Relaxed structures: ScBAs2

One point defect at a time was put into ScBAs2: As vacancy (site 3 of 6); Sc vacancy (12-fold site); O interstitial. The perfect cell has 36 atoms. Its lattice was held, and the atoms relaxed.

A neutral As vacancy (site 3 of 6) in ScBAs2 (Cm), 36-atom cell, relaxed in PBE:
35
Lattice="0 2.4018 7.9085 -5.1774 -7.7046 -0.0123 5.1774 -7.7046 -0.0123" pbc="T T T"
B -3.426 -7.856 0.858
B -0.026 -7.856 0.858
As -1.726 -11.472 1.717
As 1.744 -10.697 1.807
As -0.018 -2.993 1.819
As -0.041 -13.304 1.959
As 1.767 -5.599 1.971
As -1.726 -4.899 2.075
As -3.434 -8.209 2.848
As -0.018 -8.209 2.848
B 1.612 -9.416 3.436
B 0.114 -1.712 3.449
B -1.726 -9.023 3.638
Sc -0.089 -11.081 3.998
Sc 1.815 -3.377 4.01
Sc -1.726 -3.241 4.203
Sc 1.672 -7.029 4.642
Sc 0.054 0.676 4.654
Sc -1.726 -6.911 5.048
B 1.737 -9.466 5.083
B -0.011 -1.762 5.095
B -1.726 -9.428 5.204
As 3.452 -5.113 5.154
As -3.598 -4.98 5.442
As 0.146 -4.98 5.442
As 0.065 -8.973 6.269
As -1.726 -1.335 6.252
As 1.661 -1.268 6.281
B 3.452 -5.424 7.189
Sc 3.452 -3.063 7.543
As 1.525 -6.046 7.569
Sc -3.442 -3.22 7.619
Sc -0.009 -3.22 7.619
As 0.201 1.659 7.582
As -1.726 -5.756 7.72

A neutral Sc vacancy (12-fold site) in ScBAs2 (Cm), 36-atom cell, relaxed in PBE:
35
Lattice="0 2.4018 7.9085 -5.1774 -7.7046 -0.0123 5.1774 -7.7046 -0.0123" pbc="T T T"
B 0 -8.276 0.722
B -3.444 -8.194 0.744
B 3.444 -8.194 0.744
As 0 -3.716 1.527
As -1.734 -11.358 1.57
As 1.734 -11.358 1.57
As 0 -13.083 1.973
As -1.723 -5.353 2.078
As 1.723 -5.353 2.078
As 0 -8.194 2.728
As -3.449 -8.144 2.773
As 3.449 -8.144 2.773
B -1.713 -8.947 3.58
B 1.713 -8.947 3.58
B 0 -1.292 3.563
Sc 0 -10.894 3.894
Sc -1.735 -3.192 3.93
Sc 1.735 -3.192 3.93
Sc -1.79 -6.756 4.872
Sc 1.79 -6.756 4.872
Sc 0 0.92 4.855
As 0 -4.885 5.092
B -1.728 -9.295 5.161
B 1.728 -9.295 5.161
As -3.481 -4.76 5.245
As 3.481 -4.76 5.245
B 0 -1.605 5.151
As 0 -9.1 6.319
As -1.703 -1.371 6.311
As 1.703 -1.371 6.311
Sc -3.353 -3.251 7.528
Sc 3.353 -3.251 7.528
As -1.738 -6.055 7.623
As 1.738 -6.055 7.623
As 0 1.657 7.648

A neutral O interstitial in ScBAs2 (Cm), 36-atom cell, relaxed in PBE:
37
Lattice="0 2.4018 7.9085 -5.1774 -7.7046 -0.0123 5.1774 -7.7046 -0.0123" pbc="T T T"
O -4.528 -6.712 0.333
B 3.308 -8.465 0.745
B -0.134 -8.235 0.69
B -3.837 -7.937 0.658
As 1.682 -11.435 1.468
As 0.137 -3.693 1.475
As -1.579 -11.55 1.611
As -1.67 -5.344 1.847
As 1.81 -5.513 1.996
As 0.154 -13.026 2.575
As -3.511 -8.172 2.729
As -0.051 -8.126 2.72
As 3.411 -8.189 2.758
B -1.776 -8.924 3.522
B 1.675 -8.947 3.562
B -0.01 -1.284 3.575
Sc 1.74 -3.262 3.84
Sc -1.745 -3.242 3.769
Sc -0.054 -10.77 4.022
Sc 1.688 -6.748 4.833
Sc -1.788 -6.797 4.857
As -3.521 -4.869 5.015
Sc -0.08 0.776 4.991
B -1.763 -9.303 5.085
B 1.704 -9.298 5.125
As -0.048 -4.787 5.09
B 0.032 -1.713 5.127
As 3.427 -4.792 5.329
As -1.682 -1.292 6.224
As -0.056 -9.098 6.297
As 1.753 -1.436 6.296
Sc -3.243 -3.194 7.208
Sc 0.096 -3.398 7.448
As -1.887 -5.802 7.542
As 1.561 -6.2 7.619
Sc 3.833 -3.749 7.791
As -0.224 0.949 7.787
